Relaxed structures: Fe2AlGe

In Fe2AlGe, the spins of the Fe atoms were started parallel, alternating in sign from one plane of Fe to the next, or absent. Indices refer to the conventional cell of the ordered crystal (Fmm2). The atoms, the lattice and the sizes of the moments relaxed in each state.

Fe2AlGe (Fmm2), spins ferromagnetic, relaxed in PBEsol (VASP):
{"group": "Fmm2", "cell": {"a": 5.675, "b": 11.35, "c": 11.317}, "sites": [["Al", "4a", 0, 0, 0.2539], ["Al", "4a", 0, 0, 0.496], ["Al", "8c", 0, 0.2455, 0.2504], ["Fe", "16e", 0.2377, 0.1246, 0.8776], ["Fe", "16e", 0.2497, 0.1257, 0.1225], ["Ge", "4a", 0, 0, 0.0061], ["Ge", "4a", 0, 0, 0.7442], ["Ge", "8c", 0, 0.2442, 0.4994]]}

Fe2AlGe (Fmm2), spins alternating (001) planes, relaxed in PBEsol (VASP):
{"group": "Fmm2", "cell": {"a": 5.675, "b": 11.35, "c": 11.317}, "sites": [["Al", "4a", 0, 0, 0.2539], ["Al", "4a", 0, 0, 0.496], ["Al", "8c", 0, 0.2455, 0.2504], ["Fe", "16e", 0.2377, 0.1246, 0.8776], ["Fe", "16e", 0.2497, 0.1257, 0.1225], ["Ge", "4a", 0, 0, 0.0061], ["Ge", "4a", 0, 0, 0.7442], ["Ge", "8c", 0, 0.2442, 0.4994]]}

Fe2AlGe (Fmm2), spins alternating (010) planes, relaxed in PBEsol (VASP):
{"group": "Fmm2", "cell": {"a": 5.675, "b": 11.35, "c": 11.317}, "sites": [["Al", "4a", 0, 0, 0.7539], ["Al", "4a", 0, 0, 0.996], ["Al", "8c", 0, 0.2455, 0.7504], ["Fe", "16e", 0.2377, 0.1246, 0.3776], ["Fe", "16e", 0.2497, 0.1257, 0.6225], ["Ge", "4a", 0, 0, 0.2442], ["Ge", "4a", 0, 0, 0.5061], ["Ge", "8c", 0, 0.2442, 0.9994]]}

Fe2AlGe (Fmm2), no spin, relaxed in PBEsol (VASP):
{"group": "Fmm2", "cell": {"a": 5.675, "b": 11.35, "c": 11.317}, "sites": [["Al", "4a", 0, 0, 0.504], ["Al", "4a", 0, 0, 0.7461], ["Al", "8c", 0, 0.2455, 0.7496], ["Fe", "16e", 0.2377, 0.1246, 0.1224], ["Fe", "16e", 0.2497, 0.1257, 0.8775], ["Ge", "4a", 0, 0, 0.2558], ["Ge", "4a", 0, 0, 0.9939], ["Ge", "8c", 0, 0.2442, 0.5006]]}
